Orthorhombic La2PdIrMg4 from first principles

La2PdIrMg4 was built from LaIrIn2 (Cmcm) by replacing 50% of the Ir by Pd in an ordered pattern, then replacing In by Mg.

How was it computed?
r2SCAN: meta-GGA DFT, gave the structure
HSE12+SOC: hybrid DFT, relaxed for itself
PBEsol: plane-wave DFT, relaxed for itself

Computing times, on virtual CPUs of a shared AMD EPYC server
Method | k-points | One run
r2SCAN | 10×10×5 | 2.5 min on 1 CPU
PBEsol | 10×10×5 | 80 s on 1 CPU
r2SCAN+SOC | 10×10×5 | 1.8 min on 4 CPUs
HSE12+SOC | 8×8×4 | 5.5 min on 16 CPUs
One run is the wall time to compute the 8-atom cell from scratch, at fixed geometry with those k-points, plus any analysis of its bands, orbitals and charges, which differs between methods.

HSE12+SOC tends to make a metal's bands too wide and its moments too large, so a GGA is often nearer to measurement. HSE12 is a refit of the screened hybrid HSE06, with more exact exchange. The density of states is a broadened average over interpolated bands, and can be 20% or more from the value at the Fermi level itself.

Where are the atoms?
The crystal is orthorhombic (Amm2). Its primitive cell in extended XYZ format, in Å:
8
Lattice="2.1234 -5.2229 0 2.1234 5.2229 0 0 0 8.4101" pbc="T T T"
Mg 2.123 -1.63 0.429
Mg 2.123 1.634 7.912
Mg 2.123 1.634 4.704
Mg 2.123 -1.63 3.776
La 2.123 -4.588 2.103
La 2.123 4.552 6.308
Pd 2.123 2.891 2.103
Ir 2.123 -2.863 6.308

What does the calculation predict?
Property | Method and value
Formation energy (eV/atom) | r2SCAN gives −0.521, PBEsol gives −0.465
Volume per atom (Å³) | r2SCAN gives 23.32, HSE12+SOC gives 23.38, PBEsol gives 22.66
Bulk modulus (GPa) | PBEsol gives 62
Density of states at E_F (states/eV per atom) | r2SCAN gives 0.56, HSE12+SOC gives 0.45, PBEsol gives 0.59
Shear modulus (GPa) | PBEsol gives 29
Debye temperature from elasticity (K) | PBEsol gives 253

It has no band gap in r2SCAN. It has none in HSE12+SOC either.

What is known of its stability?
At 0 K, r2SCAN finds no imaginary vibration at the zone centre, though the machine-learned potential PET-OMAD-S finds it unstable, with imaginary vibration in a supercell of 64 atoms (down to 157i cm⁻¹).